Relaxed structures: MoSi2

Films of MoSi2 with (0001) faces were cut to different thicknesses. Each has the bulk's composition, and bare surfaces. The in-plane lattice was held at the bulk's, and all atoms relaxed.

The (0001) surface of MoSi2 (P6222), 4.4 Å film, relaxed in PBEsol (GPAW):
6
Lattice="4.5798 0 0 -2.2899 3.9663 0 0 0 15.1901" pbc="T T F"
Mo 2.29 0 6.546
Si 0.034 1.342 6.498
Si 2.256 2.625 6.498
Mo 1.145 1.983 8.644
Si 3.401 0.641 8.692
Si -1.111 3.325 8.692
